Computed properties of MgH2TeO5 (C2/c)

MgH2TeO5 was derived from MgH2SO5 (C2/c) by replacing S by Te.

How was it computed?
PBEsol: plane-wave DFT (our DFT code), gave the structure
HSE03: hybrid DFT (VASP), at the PBEsol geometry
SevenNet-l3i5: machine-learned potential, relaxed for itself

Computing times, on virtual CPUs of a shared Intel Xeon (Granite Rapids) server
Method | k-points | One run
PBEsol (our DFT code) | 5×5×3 | 64 s on 1 CPU
r2SCAN (our DFT code) | 5×5×3 | 66 s on 1 CPU
HSE03 (VASP) | 3×3×2 | not given
SevenNet-l3i5 | n/a | 1.1 s on 1 CPU
One run is the wall time to compute the 18-atom cell from scratch, at fixed geometry with those k-points, plus any analysis of its bands, orbitals and charges, which differs between methods.

Spin-orbit coupling is left out of the properties listed below, though the crystal holds Te.

Where are the atoms?
The crystal is monoclinic (C2/c). Its primitive cell in extended XYZ format, in Å:
18
Lattice="3.5303 -4.3102 0.033 3.5303 4.3102 0.033 -3.3482 0 6.9555" pbc="T T T"
H -0.124 0.487 1.386
H 5.511 0.487 2.158
H 3.837 -0.487 5.636
H -1.798 -0.487 4.863
O 1.742 -1.566 3.916
O 0.296 -1.566 6.583
O 1.971 1.566 3.106
O 3.416 1.566 0.438
O 2.39 0.422 5.97
O -0.351 0.422 4.529
O 1.323 -0.422 1.051
O 4.064 -0.422 2.492
O 1.019 3.204 5.25
O 2.693 -3.204 1.772
Mg 1.765 -2.155 0.017
Mg 0.091 2.155 3.494
Te 1.019 -0.562 5.25
Te 2.693 0.562 1.772

What does the calculation predict?
Method | Band gap (eV) | Formation energy (eV/atom) | Volume per atom (Å³) | Bulk modulus (GPa)
PBEsol | 2.46 | −1.381 | 11.81 | 41
HSE03 | 3.99 | n/a | n/a | n/a
SevenNet-l3i5 | n/a | −1.333 | 12.41 | 39

In PBEsol the gap is direct; the valence edge is mainly O p; the conduction edge is mainly O p and Te s.

What is known of its stability?
At 0 K, PBEsol finds no imaginary vibration at the zone centre.